Crystal record: TiW6Al (P4/mmm)

This crystal was modelled from TaW6Al (P4/mmm; itself made from TaW3 by substitution) by replacing Ta by Ti.

How was it computed?
We optimised the atoms and lattice with plane-wave r2SCAN in VASP, keeping the symmetry. We then ran the hybrid HSE06 (VASP) and RPA@r2SCAN (VASP) on the result. For comparison we relaxed it with the machine-learned potential MACE-MPA-0.

Computing times, on virtual CPUs of a shared Intel Xeon server
Method | k-points | One run
r2SCAN (VASP) | 9×9×6 | not given
OFR2 (VASP) | 9×9×6 | not given
rSCAN (VASP) | 9×9×6 | not given
HSE06 (VASP) | 8×8×6 | not given
RPA@r2SCAN (VASP) | n/a | not given
MACE-MPA-0 | n/a | under 1 s on 1 CPU
PBEsol+DMFT (w2dynamics) | 10×10×6 | 7.4 min on 8 CPUs
One run is the wall time to compute the 8-atom cell from scratch, at fixed geometry with those k-points, plus any analysis of its bands, orbitals and charges, which differs between methods. HSE06 (VASP) takes its exact exchange from every second k-point along each axis. The RPA's time for a cell covers about twenty starts of its program, on the primitive cell and several k-meshes, which count as one run. DMFT's k-points and times are for primitive cells, which can have fewer atoms, and one run covers its bands and all the iterations of its loop.

The RPA's numerical error is about 5 meV per atom in a crystal with a clear gap and 15 in one without, or at times three times that, so it doesn't resolve smaller differences. HSE06 tends to make a metal's bands too wide and its moments too large, so a GGA is often nearer to measurement. The density of states is a broadened average over interpolated bands, and can be 20% or more from the value at the Fermi level itself.

Where are the atoms?
The crystal is tetragonal (P4/mmm). Its primitive cell in POSCAR format:
TiW6Al
1.0
4.4711 0 0
0 4.4711 0
0 0 6.3104
Al Ti W
1 1 6
Direct
0.5 0.5 0.5
0 0 0
0.5 0 0.2458
0.5 0 0.7542
0 0 0.5
0 0.5 0.7542
0 0.5 0.2458
0.5 0.5 0

What is known of its stability?
At 0 K, MACE-MPA-0 finds no imaginary vibration in a supercell of 64 atoms. In r2SCAN it is unstable against its elements.

What does the calculation predict?
Property | Method and value
Formation energy (eV/atom) | r2SCAN gives 0.038, RPA@r2SCAN gives 0.079, MACE-MPA-0 gives 0.000
Volume per atom (Å³) | r2SCAN gives 15.77, MACE-MPA-0 gives 15.83
Bulk modulus (GPa) | MACE-MPA-0 gives 272
Density of states at E_F (states/eV per atom) | r2SCAN gives 0.73, HSE06 gives 0.54

It has no band gap in r2SCAN, and the states at the Fermi level are mainly W d. It has none in HSE06 either. Dynamical mean-field theory (PBEsol+DMFT in w2dynamics; U = 3.7 eV and J = 0.57 eV on Ti d) describes the paramagnet at 600 K. Such results depend on U and J. The paramagnet is a Fermi liquid. It has a mass enhancement of 1.0 and no large unscreened d moment.